Relaxed structures: Ti2SiGe

The amount of As in Ti2SiGe was varied, by putting it in place of one Si atom in cells of 28 and 16 atoms. In each cell the atoms and the lattice relaxed.

Ti2SiGe (C2/m), relaxed in rSCAN (VASP):
{"group": "C2/m", "cell": {"a": 5.758, "b": 7.523, "c": 2.875, "beta": 101.39}, "sites": [["Ge", "2a", 0, 0, 0], ["Si", "2b", 0, 0.5, 0], ["Ti", "4f", 0.25, 0.25, 0.5]]}

As substituting for Si in Ti2SiGe (C2/m), 14.3% As, relaxed in r2SCAN (VASP):
{"group": "C2/m", "cell": {"a": 14.233, "b": 7.415, "c": 9.409, "beta": 118.92}, "sites": [["As", "2a", 0, 0, 0], ["Ge", "2b", 0, 0.5, 0], ["Ge", "4i", 0.0748, 0, 0.4319], ["Ge", "4i", 0.1358, 0.5, 0.8562], ["Ge", "4i", 0.231, 0, 0.2968], ["Si", "4i", 0.0663, 0.5, 0.4307], ["Si", "4i", 0.1688, 0, 0.8643], ["Si", "4i", 0.2137, 0.5, 0.2824], ["Ti", "4f", 0.25, 0.25, 0.5], ["Ti", "8j", 0.0383, 0.2467, 0.2179], ["Ti", "8j", 0.1057, 0.2456, 0.6449], ["Ti", "8j", 0.1772, 0.2402, 0.0698]]}

As substituting for Si in Ti2SiGe (C2/m), 14.3% As, relaxed in PBEsol (GPAW):
{"group": "C2/m", "cell": {"a": 13.872, "b": 7.451, "c": 9.327, "beta": 118.88}, "sites": [["As", "2d", 0, 0.5, 0.5], ["Ge", "2c", 0, 0, 0.5], ["Ge", "4i", 0.0738, 0.5, 0.9308], ["Ge", "4i", 0.1375, 0, 0.3567], ["Ge", "4i", 0.2276, 0.5, 0.795], ["Si", "4i", 0.0687, 0, 0.9289], ["Si", "4i", 0.1609, 0.5, 0.361], ["Si", "4i", 0.2118, 0, 0.7828], ["Ti", "4e", 0.25, 0.25, 0], ["Ti", "8j", 0.0373, 0.2533, 0.7165], ["Ti", "8j", 0.1058, 0.2528, 0.1439], ["Ti", "8j", 0.178, 0.2571, 0.5706]]}

As substituting for Si in Ti2SiGe (C2/m), 14.3% As, relaxed in LDA (CP2K):
{"group": "C2/m", "cell": {"a": 13.825, "b": 7.375, "c": 9.215, "beta": 118.91}, "sites": [["As", "2a", 0, 0, 0], ["Ge", "2b", 0, 0.5, 0], ["Ge", "4i", 0.0744, 0, 0.4316], ["Ge", "4i", 0.137, 0.5, 0.8568], ["Ge", "4i", 0.2288, 0, 0.2955], ["Si", "4i", 0.0689, 0.5, 0.4294], ["Si", "4i", 0.1626, 0, 0.862], ["Si", "4i", 0.2115, 0.5, 0.2826], ["Ti", "4f", 0.25, 0.25, 0.5], ["Ti", "8j", 0.0374, 0.2461, 0.2168], ["Ti", "8j", 0.1055, 0.2469, 0.6443], ["Ti", "8j", 0.1775, 0.2422, 0.0706]]}

As substituting for Si in Ti2SiGe (C2/m), 25% As, relaxed in r2SCAN (VASP):
16
Lattice="3.5307 3.6814 -3.0133 3.5307 -3.6814 -3.0133 -4.7818 0 -5.5468" pbc="T T T"
Ge 1.71 0 -8.68
Si 4.469 0 -8.593
Ti -0.056 -1.841 -7.173
Ti -0.056 1.841 -7.173
Ge 1.298 0 -5.895
Si 4.101 0 -5.907
Ge 6.903 0 -5.918
As -1.821 0 -5.667
Ti 2.335 -1.841 -4.4
Ti 2.335 1.841 -4.4
Ti -0.626 -1.767 -4.274
Ti -0.626 1.767 -4.274
Si 3.733 0 -3.22
Ge 0.57 0 -2.893
Ti 1.766 -1.767 -1.513
Ti 1.766 1.767 -1.513

As substituting for Si in Ti2SiGe (C2/m), 25% As, relaxed in PBEsol (GPAW):
16
Lattice="3.4472 3.6869 -2.9464 3.4472 -3.6869 -2.9464 -4.7443 0 -5.5124" pbc="T T T"
Ge 1.613 0 -8.554
Si 4.364 0 -8.482
Ti -0.111 -1.843 -7.081
Ti -0.111 1.843 -7.081
Ge 1.207 0 -5.789
Si 3.985 0 -5.798
Ge 6.763 0 -5.806
As -1.835 0 -5.607
Ti 2.261 -1.843 -4.325
Ti 2.261 1.843 -4.325
Ti -0.649 -1.778 -4.225
Ti -0.649 1.778 -4.225
Si 3.605 0 -3.113
Ge 0.538 0 -2.851
Ti 1.724 -1.778 -1.478
Ti 1.724 1.778 -1.478

As substituting for Si in Ti2SiGe (C2/m), 25% As, relaxed in rSCAN (VASP):
16
Lattice="3.5266 3.6775 -3.0072 3.5266 -3.6775 -3.0072 -4.7762 0 -5.5358" pbc="T T T"
Ge 1.708 0 -8.663
Si 4.462 0 -8.575
Ti -0.056 -1.839 -7.159
Ti -0.056 1.839 -7.159
Ge 1.296 0 -5.884
Si 4.096 0 -5.895
Ge 6.895 0 -5.905
As -1.819 0 -5.655
Ti 2.333 -1.839 -4.391
Ti 2.333 1.839 -4.391
Ti -0.625 -1.761 -4.263
Ti -0.625 1.761 -4.263
Si 3.729 0 -3.215
Ge 0.569 0 -2.888
Ti 1.764 -1.761 -1.512
Ti 1.764 1.761 -1.512

As substituting for Si in Ti2SiGe (C2/m), 25% As, relaxed in LDA (CP2K):
16
Lattice="3.4336 3.6558 -2.9348 3.4336 -3.6558 -2.9348 -4.6789 0 -5.4358" pbc="T T T"
Ge 1.641 0 -8.479
Si 4.368 0 -8.421
Ti -0.076 -1.828 -7.012
Ti -0.076 1.828 -7.012
Si 3.981 0 -5.761
Ge 6.733 0 -5.778
Ge 1.229 0 -5.744
As -1.792 0 -5.544
Ti 2.264 -1.828 -4.294
Ti 2.264 1.828 -4.294
Ti -0.623 -1.763 -4.18
Ti -0.623 1.763 -4.18
Si 3.593 0 -3.101
Ge 0.547 0 -2.826
Ti 1.717 -1.763 -1.472
Ti 1.717 1.763 -1.472
